Relaxed structures: Sn4Ge4SeSTe6

In Sn4Ge4SeSTe6, every Ge atom was replaced by Zn, Cd or Pb. Each began in the structure of Sn4Ge4SeSTe6, and the atoms and the lattice relaxed within its symmetry.

Sn4Ge4SeSTe6 (P-1), unstable to distortion according to a learned potential, relaxed in r2SCAN (VASP):
{"group": "P-1", "cell": {"a": 7.442, "b": 8.544, "c": 8.63, "alpha": 60.37, "beta": 89.81, "gamma": 73.36}, "sites": [["Ge", "2i", 0.2568, 0.2475, 0.3801], ["Ge", "2i", 0.2613, 0.7387, 0.3889], ["S", "1a", 0, 0, 0], ["Se", "1c", 0, 0.5, 0], ["Sn", "2i", 0.2246, 0.76, 0.8838], ["Sn", "2i", 0.2251, 0.2422, 0.8863], ["Te", "1b", 0, 0, 0.5], ["Te", "1g", 0, 0.5, 0.5], ["Te", "2i", 0.4937, 0.5093, 0.7341], ["Te", "2i", 0.4972, 0.0108, 0.7305]]}

Sn4Zn4SeSTe6 (P-1), unstable to distortion according to a learned potential, relaxed in PBEsol (VASP):
{"group": "P-1", "cell": {"a": 7.242, "b": 8.143, "c": 8.347, "alpha": 60.81, "beta": 86.57, "gamma": 73.79}, "sites": [["S", "1a", 0, 0, 0], ["Se", "1c", 0, 0.5, 0], ["Sn", "2i", 0.2583, 0.2403, 0.882], ["Sn", "2i", 0.262, 0.7467, 0.8811], ["Te", "1b", 0, 0, 0.5], ["Te", "1g", 0, 0.5, 0.5], ["Te", "2i", 0.4618, 0.9963, 0.2725], ["Te", "2i", 0.4647, 0.5021, 0.268], ["Zn", "2i", 0.1919, 0.796, 0.3104], ["Zn", "2i", 0.2045, 0.2864, 0.327]]}

Sn4Cd4SeSTe6 (P-1), unstable to distortion according to a learned potential, relaxed in PBEsol (VASP):
{"group": "P-1", "cell": {"a": 7.335, "b": 8.542, "c": 8.545, "alpha": 119.97, "beta": 91.03, "gamma": 105.85}, "sites": [["Cd", "2i", 0.2339, 0.2349, 0.8843], ["Cd", "2i", 0.2401, 0.7382, 0.3789], ["S", "1a", 0, 0, 0], ["Se", "1g", 0, 0.5, 0.5], ["Sn", "2i", 0.2393, 0.7584, 0.8707], ["Sn", "2i", 0.2416, 0.2504, 0.3617], ["Te", "1b", 0, 0, 0.5], ["Te", "1c", 0, 0.5, 0], ["Te", "2i", 0.4961, 0.4945, 0.756], ["Te", "2i", 0.4989, 0.0071, 0.7441]]}

Sn4Pb4SeSTe6 (P-1), relaxed in PBEsol (VASP):
{"group": "P-1", "cell": {"a": 7.661, "b": 8.826, "c": 8.827, "alpha": 119.79, "beta": 106.69, "gamma": 90.14}, "sites": [["Pb", "2i", 0.2493, 0.8857, 0.2411], ["Pb", "2i", 0.2547, 0.3816, 0.7434], ["S", "1a", 0, 0, 0], ["Se", "1g", 0, 0.5, 0.5], ["Sn", "2i", 0.2245, 0.8676, 0.7546], ["Sn", "2i", 0.2271, 0.3586, 0.2466], ["Te", "1b", 0, 0, 0.5], ["Te", "1c", 0, 0.5, 0], ["Te", "2i", 0.4722, 0.74, 0.4972], ["Te", "2i", 0.4791, 0.24, 0.9989]]}

Sn4Cd4SeSTe6 (P-1), held on the lattice of Sn4Ge4SeSTe6, relaxed in r2SCAN (VASP):
{"group": "P-1", "cell": {"a": 7.442, "b": 8.544, "c": 8.626, "alpha": 60.35, "beta": 89.83, "gamma": 73.18}, "sites": [["Cd", "2i", 0.2358, 0.7636, 0.3528], ["Cd", "2i", 0.2419, 0.2601, 0.3613], ["S", "1a", 0, 0, 0], ["Se", "1c", 0, 0.5, 0], ["Sn", "2i", 0.2389, 0.2429, 0.8866], ["Sn", "2i", 0.2409, 0.7502, 0.8877], ["Te", "1b", 0, 0, 0.5], ["Te", "1g", 0, 0.5, 0.5], ["Te", "2i", 0.4975, 0.5042, 0.7401], ["Te", "2i", 0.4979, 0.9943, 0.2611]]}

Sn4Cd4SeSTe6 (P-1), held on the lattice of Sn4Ge4SeSTe6, relaxed in PBEsol (VASP):
{"group": "P-1", "cell": {"a": 7.336, "b": 8.457, "c": 8.49, "alpha": 60.14, "beta": 89.94, "gamma": 73.05}, "sites": [["Cd", "2i", 0.2335, 0.7652, 0.3508], ["Cd", "2i", 0.2394, 0.2621, 0.3593], ["S", "1a", 0, 0, 0], ["Se", "1c", 0, 0.5, 0], ["Sn", "2i", 0.2399, 0.2415, 0.8876], ["Sn", "2i", 0.2419, 0.7496, 0.8887], ["Te", "1b", 0, 0, 0.5], ["Te", "1g", 0, 0.5, 0.5], ["Te", "2i", 0.4937, 0.5067, 0.7368], ["Te", "2i", 0.4993, 0.0077, 0.7357]]}
